Magnetic moments of V5Ga2As (Pbam)

The starting structure is that of Rh5Ga2As (Pbam), with Rh replaced by V.

VASP relaxed the atoms and the lattice in PBE, with PBE PAW potentials (V_pv, Ga_d, As), a 520 eV cutoff, Gaussian smearing of 0.1 eV and 5×3×7 k-points along the computed cell's own vectors. The spins are collinear and spin–orbit coupling is left out, so no moment has an orbital part. An atom's moment is the part within a sphere round it, so the atoms' moments needn't add up to the cell's.

Computing times, on virtual CPUs of a shared server
Method | k-points | Work | Runs | Total CPU time
PBE (VASP) | 5×3×7 | 1 cell of 16 atoms, relaxed | 13 | 5.3 h
A total includes any relaxation, mostly from another method's geometry, and further runs for band edges, spin states, other properties or references, whose cells and meshes can differ.

The PBE formation energy is against the pure elements, each relaxed by the same method, and has no fitted corrections. In a test on known compounds, such values lay typically 0.05 eV per atom from measured enthalpies, and over 0.18 in one case of ten. It doesn't show whether the crystal is stable against other compounds.

Net spin moment of the 16-atom cell: PBE gives 0.00 μB
Formation energy: PBE gives −0.207 eV/atom
Volume: PBE gives 14.01 Å³ per atom

In PBE the state given has no atom with a moment of 0.1 μB or more, and no gap or one of under 0.1 eV. Its spins started with sizes of 2.5 μB on V. The crystal was first relaxed from a start with parallel spins, and two other patterns of signs were then tried at that geometry. Both ended with much the same moments as the first. An order that wasn't tried may lie lower. The relaxation kept the symmetry of the atoms and their starting spins. Any distortions of under 0.02 Å were then averaged out.

The crystal is orthorhombic, Pbam (No. 55), with a = 5.194 Å, b = 9.900 Å, c = 4.359 Å. These and the sites are of the conventional cell, and the computed one has 16 atoms.

Element | Site | Position | Spin moment in PBE (μB)
V | 4h | 0.1229, 0.3944, 1/2 | 0.00
V | 4g | 0.3262, 0.2632, 0 | 0.00
V | 2a | 0, 0, 0 | 0.00
Ga | 4h | 0.1114, 0.1390, 1/2 | 0.00
As | 2c | 0, 1/2, 0 | 0.00